Orthorhombic SnPbGe4 from first principles

This crystal was built from SnGe2 (Imma; itself made from Ge by substitution) by replacing 50% of the Sn by Pb in an ordered pattern.

Method
Our DFT code relaxed the cell in r2SCAN, with our DFT code's soft PAW datasets, plane waves to 500 eV, Gaussian smearing of 0.1 eV. A copy was also relaxed with the hybrid HSE06 (our DFT code), PBEsol (our DFT code) and the machine-learned potential PET-OMAD-S.

Computing times, on virtual CPUs of a shared AMD EPYC server
Method | k-points | One run
r2SCAN (our DFT code) | 9×9×9 | 2.4 min on 1 CPU
PBEsol (our DFT code) | 9×9×9 | 2.3 min on 1 CPU
MGGAC (VASP) | 9×9×9 | not given
r2SCAN+SOC (our DFT code) | 9×9×9 | 1.8 min on 4 CPUs
HSE06 (our DFT code) | 7×7×7 | 78 s on 8 CPUs
PET-OMAD-S | n/a | under 1 s on 1 CPU
One run is the wall time to compute the 6-atom cell from scratch, at fixed geometry with those k-points, plus any analysis of its bands, orbitals and charges, which differs between methods.

HSE06 tends to make a metal's bands too wide and its moments too large, so a GGA is often nearer to measurement. The density of states is a broadened average over interpolated bands, and can be 20% or more from the value at the Fermi level itself.

Structure
data_SnPbGe4
_symmetry_space_group_name_H-M 'Imm2'
_symmetry_Int_Tables_number 44
_cell_length_a 4.208
_cell_length_b 12.852
_cell_length_c 6.106
_cell_angle_alpha 90
_cell_angle_beta 90
_cell_angle_gamma 90
loop_
_atom_site_label
_atom_site_fract_x
_atom_site_fract_y
_atom_site_fract_z
Ge1 0 0.3191 0.3608
Ge2 0 0.1774 0.6351
Pb1 0.5 0 0.0961
Sn1 0 0 0.4119

Properties
Property | r2SCAN | HSE06 | PBEsol | PET-OMAD-S
Formation energy (eV/atom) | 0.127 | 0.142 | 0.133 | 0.122
Volume per atom (Å³) | 27.52 | 27.51 | 27.39 | 27.31
Bulk modulus (GPa) | n/a | 53 | 51 | 49
Density of states at E_F (states/eV per atom) | 0.13 | 0.09 | 0.17 | n/a
Shear modulus (GPa) | n/a | 34 | 25 | 20
Debye temperature from elasticity (K) | n/a | 255 | 222 | 196
Highest phonon at Γ (cm⁻¹) | 271 | 278 | 268 | 261

It has no band gap in r2SCAN. It has none in HSE06 either.

Stability
At 0 K, r2SCAN finds no imaginary vibration at the zone centre. In r2SCAN it is unstable against its elements.